Monoclinic V2NiP3 from first principles

The starting structure is that of W2NiP3 (C2/m), with W replaced by V.

Method
VASP relaxed the atoms and the lattice in PBE, with PBE PAW potentials (P, V_pv, Ni_pv), a 520 eV cutoff, Gaussian smearing of 0.1 eV and 8×8×3 k-points along the computed cell's own vectors. The spins are collinear and spin–orbit coupling is left out, so no moment has an orbital part. An atom's moment is the part within a sphere round it, so the atoms' moments needn't add up to the cell's.

Computing times, on virtual CPUs of a shared Intel Xeon server
Method | k-points | Work | Runs | Total CPU time
PBE (VASP) | 8×8×3 | 1 cell of 12 atoms, relaxed | 8 | 26 h
A total includes any relaxation, mostly from another method's geometry, and further runs for band edges, spin states, other properties or references, whose cells and meshes can differ.

The PBE formation energy is against the pure elements, each relaxed by the same method, and has no fitted corrections. In a test on known compounds, such values lay typically 0.05 eV per atom from measured enthalpies, and over 0.18 in one case of ten. It doesn't show whether the crystal is stable against other compounds.

Structure
The crystal is monoclinic, C2/m (No. 12), with a = 12.284 Å, b = 3.230 Å, c = 8.206 Å, β = 102.3°. These and the sites are of the conventional cell, and the computed one has 12 atoms.

Element | Site | Position | Spin moment in PBE (μB)
P | 4i | 0.3683, 0, 0.4327 | 0.00
P | 4i | 0.6784, 0, 0.1556 | 0.00
P | 4i | 0.0276, 0, 0.7991 | 0.00
V | 4i | 0.1752, 0, 0.3708 | 0.00
V | 4i | 0.3179, 0, 0.1291 | 0.00
Ni | 2c | 0, 0, 1/2 | 0.00
Ni | 2b | 0, 1/2, 0 | 0.00

Results
Net spin moment of the 12-atom cell: PBE gives 0.00 μB
Formation energy: PBE gives −0.682 eV/atom
Volume: PBE gives 13.25 Å³ per atom

In PBE the state given has no atom with a moment of 0.1 μB or more, and no gap or one of under 0.1 eV. Its spins started with sizes of 2.5 μB on V and 1.5 μB on Ni. The crystal was first relaxed from a start with parallel spins, and two other patterns of signs were then tried at that geometry. Both ended with much the same moments as the first. An order that wasn't tried may lie lower. The relaxation kept the symmetry of the atoms and their starting spins. Any distortions of under 0.02 Å were then averaged out.